Relaxed structures: WSiC2

A uniaxial stress strained WSiC2 along [010]. Positive strain is tensile. Indices refer to the conventional cell of the ordered crystal (Pm). The atoms and the rest of the lattice relaxed, so that the only stress is the imposed one.

WSiC2 (Pm), relaxed in PBE (VASP):
{"group": "Pm", "cell": {"a": 5.692, "b": 3.146, "c": 13.179, "beta": 91.81}, "sites": [["C", "1a", 0.0473, 0, 0.4418], ["C", "1a", 0.3431, 0, 0.2484], ["C", "1a", 0.3456, 0, 0.8483], ["C", "1a", 0.618, 0, 0.6359], ["C", "1a", 0.987, 0, 0.0606], ["C", "1b", 0.1869, 0.5, 0.6342], ["C", "1b", 0.4931, 0.5, 0.4428], ["C", "1b", 0.5107, 0.5, 0.0601], ["C", "1b", 0.8116, 0.5, 0.8736], ["C", "1b", 0.8455, 0.5, 0.2517], ["Si", "1a", 0.0086, 0, 0.2051], ["Si", "1a", 0.3541, 0, 0.3923], ["Si", "1b", 0.4893, 0.5, 0.5861], ["Si", "1b", 0.5096, 0.5, 0.2046], ["Si", "1b", 0.8286, 0.5, 0.0135], ["W", "1a", 0.3183, 0, 0.9965], ["W", "1a", 0.6877, 0, 0.7914], ["W", "1a", 0.9738, 0, 0.6099], ["W", "1b", 0.1248, 0.5, 0.7891], ["W", "1b", 0.8497, 0.5, 0.4142]]}

WSiC2 (Pm), relaxed in r2SCAN (VASP):
{"group": "Pm", "cell": {"a": 5.665, "b": 3.138, "c": 13.076, "beta": 91.9}, "sites": [["C", "1a", 0.0501, 0, 0.4405], ["C", "1a", 0.343, 0, 0.2476], ["C", "1a", 0.3456, 0, 0.8487], ["C", "1a", 0.6155, 0, 0.6363], ["C", "1a", 0.9858, 0, 0.0605], ["C", "1b", 0.1864, 0.5, 0.6336], ["C", "1b", 0.4933, 0.5, 0.4423], ["C", "1b", 0.5112, 0.5, 0.0593], ["C", "1b", 0.811, 0.5, 0.8732], ["C", "1b", 0.8442, 0.5, 0.252], ["Si", "1a", 0.0063, 0, 0.2057], ["Si", "1a", 0.3553, 0, 0.3916], ["Si", "1b", 0.489, 0.5, 0.586], ["Si", "1b", 0.51, 0.5, 0.2045], ["Si", "1b", 0.8291, 0.5, 0.0133], ["W", "1a", 0.319, 0, 0.9968], ["W", "1a", 0.6904, 0, 0.7914], ["W", "1a", 0.9717, 0, 0.6099], ["W", "1b", 0.124, 0.5, 0.7886], ["W", "1b", 0.8524, 0.5, 0.4183]]}

WSiC2 (Pm), +0.5% uniaxial strain along [010], relaxed in PBE (VASP):
{"group": "Pm", "cell": {"a": 5.685, "b": 3.162, "c": 13.159, "beta": 91.88}, "sites": [["C", "1a", 0.0475, 0, 0.4416], ["C", "1a", 0.3434, 0, 0.2482], ["C", "1a", 0.3453, 0, 0.8485], ["C", "1a", 0.6175, 0, 0.6358], ["C", "1a", 0.9863, 0, 0.0604], ["C", "1b", 0.1864, 0.5, 0.6339], ["C", "1b", 0.4934, 0.5, 0.4425], ["C", "1b", 0.5102, 0.5, 0.0598], ["C", "1b", 0.8111, 0.5, 0.8732], ["C", "1b", 0.8458, 0.5, 0.2518], ["Si", "1a", 0.0082, 0, 0.2052], ["Si", "1a", 0.3545, 0, 0.3922], ["Si", "1b", 0.4894, 0.5, 0.5861], ["Si", "1b", 0.5098, 0.5, 0.2047], ["Si", "1b", 0.8285, 0.5, 0.0133], ["W", "1a", 0.3185, 0, 0.9968], ["W", "1a", 0.6878, 0, 0.7915], ["W", "1a", 0.974, 0, 0.6102], ["W", "1b", 0.1249, 0.5, 0.7892], ["W", "1b", 0.8508, 0.5, 0.4152]]}

WSiC2 (Pm), +0.5% uniaxial strain along [010], relaxed in r2SCAN (VASP):
{"group": "Pm", "cell": {"a": 5.658, "b": 3.154, "c": 13.057, "beta": 91.96}, "sites": [["C", "1a", 0.0502, 0, 0.4404], ["C", "1a", 0.3432, 0, 0.2474], ["C", "1a", 0.3454, 0, 0.849], ["C", "1a", 0.6151, 0, 0.6361], ["C", "1a", 0.9849, 0, 0.0603], ["C", "1b", 0.186, 0.5, 0.6334], ["C", "1b", 0.4935, 0.5, 0.4419], ["C", "1b", 0.5107, 0.5, 0.059], ["C", "1b", 0.8107, 0.5, 0.8728], ["C", "1b", 0.8444, 0.5, 0.2521], ["Si", "1a", 0.0058, 0, 0.2058], ["Si", "1a", 0.3557, 0, 0.3916], ["Si", "1b", 0.4892, 0.5, 0.5859], ["Si", "1b", 0.5101, 0.5, 0.2045], ["Si", "1b", 0.8289, 0.5, 0.0131], ["W", "1a", 0.319, 0, 0.9971], ["W", "1a", 0.6905, 0, 0.7914], ["W", "1a", 0.9721, 0, 0.6101], ["W", "1b", 0.1245, 0.5, 0.7887], ["W", "1b", 0.8535, 0.5, 0.4193]]}

WSiC2 (Pm), +1% uniaxial strain along [010], relaxed in PBE (VASP):
{"group": "Pm", "cell": {"a": 5.678, "b": 3.178, "c": 13.14, "beta": 91.93}, "sites": [["C", "1a", 0.0474, 0, 0.4414], ["C", "1a", 0.3437, 0, 0.248], ["C", "1a", 0.3449, 0, 0.8487], ["C", "1a", 0.6171, 0, 0.6356], ["C", "1a", 0.9856, 0, 0.0603], ["C", "1b", 0.186, 0.5, 0.6337], ["C", "1b", 0.4936, 0.5, 0.4422], ["C", "1b", 0.5097, 0.5, 0.0596], ["C", "1b", 0.8107, 0.5, 0.8729], ["C", "1b", 0.8461, 0.5, 0.2519], ["Si", "1a", 0.0077, 0, 0.2054], ["Si", "1a", 0.3549, 0, 0.3923], ["Si", "1b", 0.4896, 0.5, 0.5861], ["Si", "1b", 0.5098, 0.5, 0.2048], ["Si", "1b", 0.8285, 0.5, 0.0131], ["W", "1a", 0.3187, 0, 0.9971], ["W", "1a", 0.688, 0, 0.7915], ["W", "1a", 0.9743, 0, 0.6104], ["W", "1b", 0.1252, 0.5, 0.7892], ["W", "1b", 0.8517, 0.5, 0.416]]}

WSiC2 (Pm), +1% uniaxial strain along [010], relaxed in r2SCAN (VASP):
{"group": "Pm", "cell": {"a": 5.651, "b": 3.169, "c": 13.041, "beta": 92.02}, "sites": [["C", "1a", 0.0501, 0, 0.4404], ["C", "1a", 0.3435, 0, 0.2473], ["C", "1a", 0.3451, 0, 0.8491], ["C", "1a", 0.6148, 0, 0.636], ["C", "1a", 0.9842, 0, 0.0601], ["C", "1b", 0.1856, 0.5, 0.6332], ["C", "1b", 0.4939, 0.5, 0.4417], ["C", "1b", 0.5101, 0.5, 0.0588], ["C", "1b", 0.8103, 0.5, 0.8724], ["C", "1b", 0.8448, 0.5, 0.2521], ["Si", "1a", 0.0056, 0, 0.2059], ["Si", "1a", 0.3561, 0, 0.3916], ["Si", "1b", 0.4894, 0.5, 0.586], ["Si", "1b", 0.5101, 0.5, 0.2046], ["Si", "1b", 0.8287, 0.5, 0.0129], ["W", "1a", 0.319, 0, 0.9974], ["W", "1a", 0.6906, 0, 0.7914], ["W", "1a", 0.9724, 0, 0.6103], ["W", "1b", 0.1248, 0.5, 0.7888], ["W", "1b", 0.8543, 0.5, 0.4199]]}

WSiC2 (Pm), +1.5% uniaxial strain along [010], relaxed in PBE (VASP):
{"group": "Pm", "cell": {"a": 5.671, "b": 3.193, "c": 13.122, "beta": 91.99}, "sites": [["C", "1a", 0.0474, 0, 0.4412], ["C", "1a", 0.3441, 0, 0.2479], ["C", "1a", 0.3444, 0, 0.8488], ["C", "1a", 0.6166, 0, 0.6355], ["C", "1a", 0.9849, 0, 0.0601], ["C", "1b", 0.1854, 0.5, 0.6334], ["C", "1b", 0.4939, 0.5, 0.4419], ["C", "1b", 0.5092, 0.5, 0.0594], ["C", "1b", 0.8102, 0.5, 0.8725], ["C", "1b", 0.8465, 0.5, 0.252], ["Si", "1a", 0.0074, 0, 0.2055], ["Si", "1a", 0.3554, 0, 0.3923], ["Si", "1b", 0.4898, 0.5, 0.5861], ["Si", "1b", 0.51, 0.5, 0.2048], ["Si", "1b", 0.8284, 0.5, 0.013], ["W", "1a", 0.3189, 0, 0.9974], ["W", "1a", 0.6881, 0, 0.7915], ["W", "1a", 0.9744, 0, 0.6106], ["W", "1b", 0.1254, 0.5, 0.7892], ["W", "1b", 0.8528, 0.5, 0.4168]]}

WSiC2 (Pm), +1.5% uniaxial strain along [010], relaxed in r2SCAN (VASP):
{"group": "Pm", "cell": {"a": 5.643, "b": 3.185, "c": 13.026, "beta": 92.07}, "sites": [["C", "1a", 0.0498, 0, 0.4403], ["C", "1a", 0.3439, 0, 0.2472], ["C", "1a", 0.3445, 0, 0.8491], ["C", "1a", 0.6145, 0, 0.636], ["C", "1a", 0.9836, 0, 0.0599], ["C", "1b", 0.1851, 0.5, 0.6331], ["C", "1b", 0.4942, 0.5, 0.4416], ["C", "1b", 0.5095, 0.5, 0.0587], ["C", "1b", 0.8097, 0.5, 0.8721], ["C", "1b", 0.8453, 0.5, 0.2521], ["Si", "1a", 0.0054, 0, 0.206], ["Si", "1a", 0.3565, 0, 0.3917], ["Si", "1b", 0.4897, 0.5, 0.586], ["Si", "1b", 0.5102, 0.5, 0.2046], ["Si", "1b", 0.8285, 0.5, 0.0128], ["W", "1a", 0.3192, 0, 0.9976], ["W", "1a", 0.6907, 0, 0.7915], ["W", "1a", 0.9728, 0, 0.6104], ["W", "1b", 0.125, 0.5, 0.7889], ["W", "1b", 0.8552, 0.5, 0.4203]]}

WSiC2 (Pm), +1.5% uniaxial strain along [010], other dimensions held, relaxed in PBE (VASP):
{"group": "Pm", "cell": {"a": 5.692, "b": 3.193, "c": 13.179, "beta": 91.81}, "sites": [["C", "1a", 0.0457, 0, 0.4413], ["C", "1a", 0.3439, 0, 0.2482], ["C", "1a", 0.3445, 0, 0.8488], ["C", "1a", 0.6176, 0, 0.6357], ["C", "1a", 0.9858, 0, 0.06], ["C", "1b", 0.1853, 0.5, 0.6337], ["C", "1b", 0.4936, 0.5, 0.4424], ["C", "1b", 0.5094, 0.5, 0.0595], ["C", "1b", 0.8105, 0.5, 0.8725], ["C", "1b", 0.8464, 0.5, 0.2519], ["Si", "1a", 0.0079, 0, 0.2052], ["Si", "1a", 0.3546, 0, 0.3926], ["Si", "1b", 0.4898, 0.5, 0.5865], ["Si", "1b", 0.5097, 0.5, 0.2047], ["Si", "1b", 0.8286, 0.5, 0.0128], ["W", "1a", 0.3194, 0, 0.997], ["W", "1a", 0.6886, 0, 0.7916], ["W", "1a", 0.9751, 0, 0.6108], ["W", "1b", 0.1252, 0.5, 0.7891], ["W", "1b", 0.8517, 0.5, 0.4157]]}

WSiC2 (Pm), +1.5% uniaxial strain along [010], other dimensions held, relaxed in r2SCAN (VASP):
{"group": "Pm", "cell": {"a": 5.665, "b": 3.185, "c": 13.075, "beta": 91.89}, "sites": [["C", "1a", 0.0483, 0, 0.4403], ["C", "1a", 0.3437, 0, 0.2475], ["C", "1a", 0.3445, 0, 0.8492], ["C", "1a", 0.6152, 0, 0.6362], ["C", "1a", 0.9845, 0, 0.0597], ["C", "1b", 0.185, 0.5, 0.6333], ["C", "1b", 0.4938, 0.5, 0.4419], ["C", "1b", 0.5099, 0.5, 0.0587], ["C", "1b", 0.8099, 0.5, 0.8721], ["C", "1b", 0.8452, 0.5, 0.252], ["Si", "1a", 0.0058, 0, 0.2057], ["Si", "1a", 0.3556, 0, 0.3919], ["Si", "1b", 0.4896, 0.5, 0.5863], ["Si", "1b", 0.5102, 0.5, 0.2045], ["Si", "1b", 0.8289, 0.5, 0.0126], ["W", "1a", 0.3199, 0, 0.9973], ["W", "1a", 0.6913, 0, 0.7915], ["W", "1a", 0.9731, 0, 0.6106], ["W", "1b", 0.1247, 0.5, 0.7887], ["W", "1b", 0.8542, 0.5, 0.4197]]}
